Relaxed structures: RbCd4As3

The amount of C in RbCd4As3 was varied, by putting it in place of one As atom (4-fold site) in cells of 32 and 16 atoms. In each cell the atoms and the lattice relaxed.

C substituting for As (4-fold site) in RbCd4As3 (R-3m), 8.33% C, relaxed in PBEsol:
{"group": "R3m", "cell": {"a": 8.775, "c": 37.198}, "sites": [["As", "3a", 0, 0, 0.0027], ["As", "3a", 0, 0, 0.227], ["As", "9b", 0.0008, 0.5004, 0.2303], ["As", "9b", 0.0021, 0.501, 0.9974], ["As", "9b", 0.1706, 0.3412, 0.1017], ["C", "3a", 0, 0, 0.7592], ["Cd", "3a", 0, 0, 0.0874], ["Cd", "3a", 0, 0, 0.299], ["Cd", "3a", 0, 0, 0.6986], ["Cd", "3a", 0, 0, 0.9148], ["Cd", "9b", 0.0027, 0.5013, 0.9164], ["Cd", "9b", 0.1716, 0.3431, 0.6354], ["Cd", "9b", 0.1748, 0.3496, 0.0317], ["Cd", "9b", 0.1879, 0.3758, 0.4244], ["Rb", "3a", 0, 0, 0.5004], ["Rb", "9b", 0.0039, 0.502, 0.4997]]}

C substituting for As (4-fold site) in RbCd4As3 (R-3m), 16.7% C, relaxed in PBEsol:
16
Lattice="2.1746 3.7665 0 2.1746 -3.7665 0 -2.1746 1.2555 -24.5625" pbc="T T T"
As 2.175 1.256 -24.476
Cd 0 2.511 -23.097
Cd 2.175 1.256 -21.18
C 0 2.511 -20.896
Rb 0 0 -18.743
As 2.175 1.255 -16.232
Cd 0 2.511 -15.576
Cd 2.175 1.256 -13.577
As 0 2.511 -12.367
Cd 0 0 -11.171
Cd 2.175 -1.255 -9.2
As 0 0 -8.51
Rb 2.175 1.256 -6.077
As 2.175 -1.256 -3.739
Cd 0 0 -2.91
Cd 2.175 -1.256 -1.029
